Relaxed structures: TiCoAgAl

In strained TiCoAgAl, one Ti atom in 8 was replaced by Zr or Hf. All runs used one cell of 32 atoms, in which the atoms and the lattice normal to the strained plane relaxed.

TiCoAgAl (P4mm), under -3.6% of biaxial strain in the (001) plane, relaxed in PBEsol (VASP):
{"group": "P4mm", "cell": {"a": 2.738, "c": 7.33}, "sites": [["Ag", "1a", 0, 0, 0.4891], ["Al", "1b", 0.5, 0.5, 0.2107], ["Co", "1a", 0, 0, 0.0087], ["Ti", "1b", 0.5, 0.5, 0.7915]]}

Zr substituting for Ti in TiCoAgAl (P4mm), under -3.6% of biaxial strain in the (001) plane, 1 in 8, relaxed in PBEsol (VASP):
{"group": "I4mm", "cell": {"a": 7.743, "c": 14.784}, "sites": [["Ag", "8d", 0, 0.2493, 0.7554], ["Ag", "8d", 0, 0.2526, 0.2583], ["Al", "2a", 0, 0, 0.3941], ["Al", "2a", 0, 0, 0.8957], ["Al", "4b", 0, 0.5, 0.3944], ["Al", "8c", 0.2494, 0.2494, 0.8948], ["Co", "8d", 0, 0.25, 0.4939], ["Co", "8d", 0, 0.2536, 0.9941], ["Ti", "2a", 0, 0, 0.6051], ["Ti", "4b", 0, 0.5, 0.1039], ["Ti", "8c", 0.2437, 0.2437, 0.6033], ["Zr", "2a", 0, 0, 0.1093]]}

Hf substituting for Ti in TiCoAgAl (P4mm), under -3.6% of biaxial strain in the (001) plane, 1 in 8, spin-polarized, relaxed in PBEsol (VASP):
{"group": "I4mm", "cell": {"a": 7.743, "c": 14.764}, "sites": [["Ag", "8d", 0, 0.2498, 0.7558], ["Ag", "8d", 0, 0.2516, 0.2571], ["Al", "2a", 0, 0, 0.3942], ["Al", "2a", 0, 0, 0.8956], ["Al", "4b", 0, 0.5, 0.3945], ["Al", "8c", 0.2494, 0.2494, 0.8947], ["Co", "8d", 0, 0.2501, 0.494], ["Co", "8d", 0, 0.2528, 0.9949], ["Hf", "2a", 0, 0, 0.1079], ["Ti", "2a", 0, 0, 0.6059], ["Ti", "4b", 0, 0.5, 0.1041], ["Ti", "8c", 0.2426, 0.2426, 0.6034]]}
